Relaxed structures: ZnIn2Se4

In a sheet of ZnIn2Se4, one Zn atom in 4 was replaced by Li, Cu or Ga. All runs used one cell of 28 atoms, in which the atoms and the in-plane lattice relaxed.

A sheet of ZnIn2Se4, relaxed in r2SCAN:
28
Lattice="8.115 0 0 -4.0575 7.0278 0 0 0 23.1663" pbc="T T F"
Se 0 0 6.545
Se 4.057 0 6.545
Se -2.029 3.514 6.545
Se 2.029 3.514 6.545
In 0 2.343 7.761
In 4.057 2.343 7.761
In -2.029 5.856 7.761
In 2.029 5.856 7.761
Se 0 2.343 10.287
Se 4.057 2.343 10.287
Se -2.029 5.856 10.287
Se 2.029 5.856 10.287
In 2.029 1.171 11.951
In 6.086 1.171 11.951
In 0 4.685 11.951
In 4.057 4.685 11.951
Se 0 0 13.267
Se 4.057 0 13.267
Se -2.029 3.514 13.267
Se 2.029 3.514 13.267
Zn 0 0 16.087
Zn 4.057 0 16.087
Zn -2.029 3.514 16.087
Zn 2.029 3.514 16.087
Se 0 2.343 16.565
Se 4.057 2.343 16.565
Se -2.029 5.856 16.565
Se 2.029 5.856 16.565

A sheet of ZnIn2Se4, relaxed in PBEsol:
28
Lattice="8.0648 0 0 -4.0324 6.9844 0 0 0 23.1663" pbc="T T F"
Se 0 0 6.575
Se 4.032 0 6.575
Se -2.016 3.492 6.575
Se 2.016 3.492 6.575
In 0 2.328 7.8
In 4.032 2.328 7.8
In -2.016 5.82 7.8
In 2.016 5.82 7.8
Se 0 2.328 10.332
Se 4.032 2.328 10.332
Se -2.016 5.82 10.332
Se 2.016 5.82 10.332
In 2.016 1.164 11.96
In 6.049 1.164 11.96
In 0 4.656 11.96
In 4.032 4.656 11.96
Se 0 0 13.294
Se 4.032 0 13.294
Se -2.016 3.492 13.294
Se 2.016 3.492 13.294
Zn 0 0 15.973
Zn 4.032 0 15.973
Zn -2.016 3.492 15.973
Zn 2.016 3.492 15.973
Se 0 2.328 16.53
Se 4.032 2.328 16.53
Se -2.016 5.82 16.53
Se 2.016 5.82 16.53

A sheet of ZnIn2Se4, relaxed in HSE03:
28
Lattice="8.1486 0 0 -4.0743 7.0569 0 0 0 23.1663" pbc="T T F"
Se 0 0 6.523
Se 4.074 0 6.523
Se -2.037 3.528 6.523
Se 2.037 3.528 6.523
In 0 2.352 7.736
In 4.074 2.352 7.736
In -2.037 5.881 7.736
In 2.037 5.881 7.736
Se 0 2.352 10.253
Se 4.074 2.352 10.253
Se -2.037 5.881 10.253
Se 2.037 5.881 10.253
In 2.037 1.176 11.925
In 6.111 1.176 11.925
In 0 4.705 11.925
In 4.074 4.705 11.925
Se 0 0 13.21
Se 4.074 0 13.21
Se -2.037 3.528 13.21
Se 2.037 3.528 13.21
Zn 0 0 16.221
Zn 4.074 0 16.221
Zn -2.037 3.528 16.221
Zn 2.037 3.528 16.221
Se 0 2.352 16.595
Se 4.074 2.352 16.595
Se -2.037 5.881 16.595
Se 2.037 5.881 16.595

A sheet of ZnIn2Se4, relaxed in HSE06:
28
Lattice="8.1382 0 0 -4.0691 7.0479 0 0 0 23.1663" pbc="T T F"
Se 0 0 6.511
Se 4.069 0 6.511
Se -2.035 3.524 6.511
Se 2.035 3.524 6.511
In 0 2.349 7.722
In 4.069 2.349 7.722
In -2.035 5.873 7.722
In 2.035 5.873 7.722
Se 0 2.349 10.235
Se 4.069 2.349 10.235
Se -2.035 5.873 10.235
Se 2.035 5.873 10.235
In 2.035 1.175 11.909
In 6.104 1.175 11.909
In 0 4.699 11.909
In 4.069 4.699 11.909
Se 0 0 13.19
Se 4.069 0 13.19
Se -2.035 3.524 13.19
Se 2.035 3.524 13.19
Zn 0 0 16.274
Zn 4.069 0 16.274
Zn -2.035 3.524 16.274
Zn 2.035 3.524 16.274
Se 0 2.349 16.623
Se 4.069 2.349 16.623
Se -2.035 5.873 16.623
Se 2.035 5.873 16.623

Li substituting for Zn in a sheet of ZnIn2Se4, 1 in 4, spin-polarized, relaxed in r2SCAN:
28
Lattice="8.098 0 0 -4.049 7.0131 0 0 0 23.1663" pbc="T T F"
Se 0 0 6.505
Se -2.023 3.507 6.513
Se 2.023 3.507 6.513
Se 0 7.011 6.513
In 0 2.334 7.742
In 4.049 2.338 7.736
In -2.028 5.846 7.742
In 2.028 5.846 7.742
Se 0 2.337 10.26
Se 4.049 2.338 10.259
Se -2.025 5.844 10.26
Se 2.025 5.844 10.26
In 2.035 1.175 11.937
In 6.063 1.175 11.937
In 0 4.675 11.938
In 4.049 4.663 11.937
Se 0 0 13.218
Se -2.019 3.509 13.258
Se 2.019 3.509 13.258
Se 0 7.007 13.258
Li 0 0 15.854
Zn -1.967 3.54 16.223
Zn 1.967 3.54 16.223
Zn 0 6.946 16.223
Se 4.049 2.338 16.398
Se 0 2.338 16.715
Se -2.024 5.844 16.715
Se 2.024 5.844 16.715

Li substituting for Zn in a sheet of ZnIn2Se4, 1 in 4, spin-polarized, relaxed in PBEsol:
28
Lattice="8.054 0 0 -4.027 6.975 0 0 0 23.1663" pbc="T T F"
Se 0 0 6.553
Se 4.027 0 6.562
Se -2.014 3.487 6.562
Se 2.014 3.487 6.562
In 0 2.322 7.795
In 4.027 2.325 7.797
In -2.016 5.814 7.795
In 2.016 5.814 7.795
Se 0 2.328 10.319
Se 4.027 2.325 10.328
Se -2.011 5.811 10.319
Se 2.011 5.811 10.319
In 2.014 1.163 11.958
In 6.04 1.163 11.958
In 0 4.65 11.963
In 4.027 4.649 11.958
Se 0 0 13.265
Se -2.011 3.489 13.297
Se 2.011 3.489 13.297
Se 0 6.972 13.297
Li 0 0 15.85
Zn -1.96 3.518 16.006
Zn 1.96 3.518 16.006
Zn 0 6.913 16.006
Se 4.027 2.325 16.383
Se 0 2.354 16.634
Se -1.988 5.798 16.634
Se 1.988 5.798 16.634

Cu substituting for Zn in a sheet of ZnIn2Se4, 1 in 4, spin-polarized, relaxed in r2SCAN:
28
Lattice="8.0717 0 0 -4.0358 6.9903 0 0 0 23.1663" pbc="T T F"
Se 0 0 6.542
Se 4.036 0.005 6.534
Se 2.022 3.493 6.534
Se 6.049 3.493 6.534
In 0 2.335 7.762
In 4.036 2.33 7.774
In -2.014 5.823 7.762
In 2.014 5.823 7.762
Se 0 2.323 10.291
Se 4.036 2.33 10.3
Se -2.024 5.829 10.291
Se 2.024 5.829 10.291
In 0 4.66 11.936
In 2.013 1.162 11.973
In 6.059 1.162 11.973
In 4.036 4.666 11.973
Se 0 0 13.327
Se -2.011 3.499 13.289
Se 2.011 3.499 13.289
Se 0 6.983 13.289
Cu 0 0 15.903
Zn -2.011 3.499 16.07
Zn 2.011 3.499 16.07
Zn 0 6.982 16.07
Se 0 2.277 16.572
Se 4.036 2.33 16.602
Se -2.063 5.852 16.572
Se 2.063 5.852 16.572

Cu substituting for Zn in a sheet of ZnIn2Se4, 1 in 4, spin-polarized, relaxed in PBEsol:
28
Lattice="8.0149 0 0 -4.0074 6.9411 0 0 0 23.1663" pbc="T T F"
Se 0 0 6.564
Se 4.007 0.009 6.553
Se 2.012 3.466 6.553
Se 6.003 3.466 6.553
In 0 2.321 7.797
In 4.007 2.314 7.819
In -1.997 5.781 7.797
In 1.997 5.781 7.797
Se 0 2.302 10.327
Se 4.007 2.314 10.345
Se -2.014 5.79 10.327
Se 2.014 5.79 10.327
In 0 4.627 11.935
In 1.995 1.152 11.984
In 6.02 1.152 11.984
In 4.007 4.638 11.984
Se -1.995 3.476 13.313
Se 1.995 3.476 13.313
Se 0 6.931 13.313
Se 0 0 13.369
Cu 0 0 15.84
Zn -1.997 3.475 15.967
Zn 1.997 3.475 15.967
Zn 0 6.933 15.967
Se 0 2.256 16.529
Se -2.054 5.813 16.529
Se 2.054 5.813 16.529
Se 4.007 2.314 16.573

Ga substituting for Zn in a sheet of ZnIn2Se4, 1 in 4, relaxed in r2SCAN:
28
Lattice="8.0954 0 0 -4.0477 7.0108 0 0 0 23.1663" pbc="T T F"
Se 0 0 6.562
Se -2.02 3.507 6.56
Se 2.02 3.507 6.56
Se 0 7.007 6.56
In 0 2.334 7.773
In 4.048 2.337 7.75
In -2.026 5.844 7.773
In 2.026 5.844 7.773
Se 0 2.332 10.323
Se 4.048 2.337 10.296
Se -2.028 5.845 10.323
Se 2.028 5.845 10.323
In 2.039 1.177 11.934
In 6.057 1.177 11.934
In 4.048 4.657 11.934
In 0 4.674 11.951
Se 0 0 13.318
Se 4.048 0.004 13.311
Se 2.028 3.503 13.311
Se 6.068 3.503 13.311
Ga 0 0 15.95
Zn 4.048 0.066 15.946
Zn 2.081 3.472 15.946
Zn 6.014 3.472 15.946
Se 0 2.32 16.596
Se -2.039 5.851 16.596
Se 2.039 5.851 16.596
Se 4.048 2.337 16.698

Ga substituting for Zn in a sheet of ZnIn2Se4, 1 in 4, relaxed in PBEsol:
28
Lattice="8.0433 0 0 -4.0217 6.9657 0 0 0 23.1663" pbc="T T F"
Se 0 0 6.569
Se -2.005 3.486 6.566
Se 2.005 3.486 6.566
Se 0 6.959 6.566
In 0 2.319 7.795
In 4.022 2.322 7.768
In -2.013 5.806 7.795
In 2.013 5.806 7.795
Se 0 2.32 10.346
Se 4.022 2.322 10.316
Se -2.012 5.806 10.346
Se 2.012 5.806 10.346
In 2.027 1.17 11.931
In 6.016 1.17 11.931
In 4.022 4.625 11.931
In 0 4.644 11.953
Se 0 0 13.316
Se 4.022 0.005 13.318
Se 2.015 3.48 13.318
Se 6.028 3.48 13.318
Ga 0 0 15.913
Zn 4.022 0.064 15.905
Zn 2.066 3.451 15.905
Zn 5.977 3.451 15.905
Se 0 2.315 16.585
Se -2.017 5.808 16.585
Se 2.017 5.808 16.585
Se 4.022 2.322 16.68
